Relaxed structures: La3Rh2Pt7

One point defect at a time was put into La3Rh2Pt7: Rh vacancy; Pt vacancy (6-fold site). The perfect cell has 36 atoms. Its lattice was held, and the atoms relaxed.

La3Rh2Pt7 (C2/m), relaxed in r2SCAN+rVV10:
{"group": "C2/m", "cell": {"a": 9.386, "b": 5.419, "c": 9.405, "beta": 109.43}, "sites": [["La", "2a", 0, 0, 0], ["La", "4i", 0.139, 0, 0.4172], ["Pt", "2d", 0, 0.5, 0.5], ["Pt", "4i", 0.0832, 0.5, 0.2453], ["Pt", "8j", 0.169, 0.2478, 0.7546], ["Rh", "4i", 0.1677, 0.5, 0.0032]]}

A neutral Rh vacancy in La3Rh2Pt7 (C2/m), 36-atom cell, relaxed in r2SCAN:
35
Lattice="8.1595 4.7109 0.0003 -8.1596 4.7111 -0.0001 2.72 1.5704 8.9141" pbc="T T T"
Rh -2.752 1.613 0.035
Rh 2.706 1.562 0.03
La 2.843 4.634 0.001
La 8.04 4.642 0.001
La -2.725 4.856 0.001
Rh 0.02 6.232 0.035
Pt -1.361 2.337 2.176
Pt 1.377 2.358 2.185
Pt 4.084 2.358 2.195
Pt -5.429 4.725 2.185
Pt -0.008 4.724 2.199
Pt 5.441 4.709 2.196
Pt -1.361 7.069 2.196
Pt 1.343 7.075 2.176
Pt 4.087 7.053 2.199
La -2.72 4.699 3.702
La 2.71 4.717 3.702
La 8.17 4.717 3.694
Pt 5.423 3.131 4.456
Pt 0.002 3.151 4.46
Pt 2.729 7.849 4.46
La 2.722 1.571 5.195
La -0.004 6.284 5.191
La 5.44 6.276 5.191
Pt -1.376 3.92 6.717
Pt 1.373 3.919 6.742
Pt 4.076 3.941 6.728
Pt 6.825 3.94 6.721
Pt -2.709 6.271 6.728
Pt 2.706 6.27 6.717
Pt 8.16 6.252 6.741
Pt 1.335 8.652 6.74
Pt 4.08 8.652 6.742
Rh -2.697 4.707 8.88
Rh 2.728 4.733 8.88

A neutral Rh vacancy in La3Rh2Pt7 (C2/m), 36-atom cell, relaxed in PBEsol:
35
Lattice="8.0968 4.6747 0.0002 -8.0969 4.6748 -0.0001 2.6991 1.5583 8.8281" pbc="T T T"
Rh 2.67 1.542 0.022
Rh -2.736 1.615 0.028
La 2.806 4.608 0.002
La 7.993 4.615 0.002
La -2.704 4.801 0.001
Rh 0.03 6.173 0.028
Pt -1.351 2.322 2.159
Pt 1.366 2.337 2.171
Pt 4.052 2.34 2.167
Pt -5.39 4.689 2.171
Pt -0.005 4.687 2.19
Pt 5.399 4.673 2.164
Pt -1.35 7.014 2.164
Pt 1.335 7.018 2.159
Pt 4.057 7.002 2.19
La -2.699 4.67 3.675
La 2.695 4.677 3.675
La 8.101 4.677 3.667
Pt 0.002 3.119 4.421
Pt 5.387 3.11 4.406
Pt 2.702 7.792 4.421
La 2.695 1.556 5.135
La -0.002 6.238 5.129
La 5.401 6.229 5.129
Pt -1.365 3.894 6.646
Pt 2.69 6.22 6.646
Pt 1.362 3.892 6.674
Pt 4.042 3.907 6.654
Pt 6.771 3.909 6.66
Pt -2.692 6.222 6.654
Pt 8.097 6.205 6.684
Pt 1.325 8.584 6.684
Pt 4.052 8.582 6.674
Rh -2.671 4.675 8.803
Rh 2.713 4.699 8.803

A neutral Rh vacancy in La3Rh2Pt7 (C2/m), 36-atom cell, relaxed in r2SCAN+rVV10:
35
Lattice="8.1281 4.6928 0.0002 -8.1282 4.693 -0.0001 2.7096 1.5644 8.8696" pbc="T T T"
Rh -2.741 1.615 0.033
Rh 2.687 1.551 0.027
La 2.832 4.617 0.001
La 8.009 4.624 0.002
La -2.713 4.837 0.001
Rh 0.028 6.205 0.033
Pt -1.356 2.329 2.169
Pt 1.372 2.348 2.178
Pt 4.069 2.349 2.175
Pt -5.409 4.707 2.178
Pt -0.007 4.706 2.192
Pt 5.42 4.69 2.176
Pt -1.356 7.042 2.176
Pt 1.339 7.047 2.169
Pt 4.071 7.026 2.192
La -2.71 4.684 3.689
La 2.702 4.697 3.689
La 8.136 4.697 3.685
Pt 0.002 3.135 4.44
Pt 5.405 3.121 4.428
Pt 2.716 7.82 4.44
La 2.709 1.564 5.162
La -0.003 6.26 5.157
La 5.42 6.253 5.158
Pt -1.372 3.906 6.682
Pt 1.368 3.905 6.706
Pt 4.059 3.925 6.689
Pt 6.797 3.925 6.692
Pt -2.7 6.246 6.689
Pt 2.697 6.245 6.682
Pt 8.129 6.228 6.715
Pt 1.33 8.618 6.715
Pt 4.066 8.618 6.707
Rh -2.688 4.692 8.838
Rh 2.719 4.712 8.839

A neutral Pt vacancy (6-fold site) in La3Rh2Pt7 (C2/m), 36-atom cell, relaxed in r2SCAN:
{"group": "C2/m", "cell": {"a": 9.422, "b": 16.319, "c": 9.451, "beta": 109.41}, "sites": [["La", "2a", 0, 0, 0], ["La", "4g", 0, 0.3331, 0], ["La", "4i", 0.1416, 0, 0.4163], ["La", "8j", 0.137, 0.3353, 0.4155], ["Pt", "4h", 0, 0.1667, 0.5], ["Pt", "4i", 0.0808, 0.5, 0.2442], ["Pt", "8j", 0.0843, 0.1664, 0.2473], ["Pt", "8j", 0.1687, 0.2509, 0.7528], ["Pt", "8j", 0.1688, 0.4167, 0.7568], ["Pt", "8j", 0.1691, 0.0826, 0.755], ["Rh", "4i", 0.1687, 0.5, 0.002], ["Rh", "8j", 0.1645, 0.1694, 0.0024]]}

A neutral Pt vacancy (6-fold site) in La3Rh2Pt7 (C2/m), 36-atom cell, relaxed in PBEsol:
{"group": "C2/m", "cell": {"a": 9.349, "b": 16.194, "c": 9.362, "beta": 109.45}, "sites": [["La", "2a", 0, 0, 0], ["La", "4g", 0, 0.333, 0], ["La", "4i", 0.1417, 0, 0.4169], ["La", "8j", 0.1375, 0.3352, 0.4167], ["Pt", "4h", 0, 0.1668, 0.5], ["Pt", "4i", 0.0813, 0.5, 0.2461], ["Pt", "8j", 0.0845, 0.1665, 0.2474], ["Pt", "8j", 0.1686, 0.251, 0.7527], ["Pt", "8j", 0.1688, 0.4168, 0.7567], ["Pt", "8j", 0.169, 0.0825, 0.7544], ["Rh", "4i", 0.1666, 0.5, 0.0018], ["Rh", "8j", 0.1648, 0.1686, 0.0016]]}

A neutral Pt vacancy (6-fold site) in La3Rh2Pt7 (C2/m), 36-atom cell, relaxed in r2SCAN+rVV10:
{"group": "C2/m", "cell": {"a": 9.386, "b": 16.257, "c": 9.405, "beta": 109.43}, "sites": [["La", "2a", 0, 0, 0], ["La", "4g", 0, 0.3329, 0], ["La", "4i", 0.1422, 0, 0.4172], ["La", "8j", 0.1372, 0.3354, 0.4166], ["Pt", "4h", 0, 0.1668, 0.5], ["Pt", "4i", 0.0811, 0.5, 0.2452], ["Pt", "8j", 0.0843, 0.1664, 0.2471], ["Pt", "8j", 0.1684, 0.4167, 0.7559], ["Pt", "8j", 0.1688, 0.2509, 0.7529], ["Pt", "8j", 0.1691, 0.0825, 0.7547], ["Rh", "4i", 0.1681, 0.5, 0.0018], ["Rh", "8j", 0.1652, 0.1688, 0.0023]]}
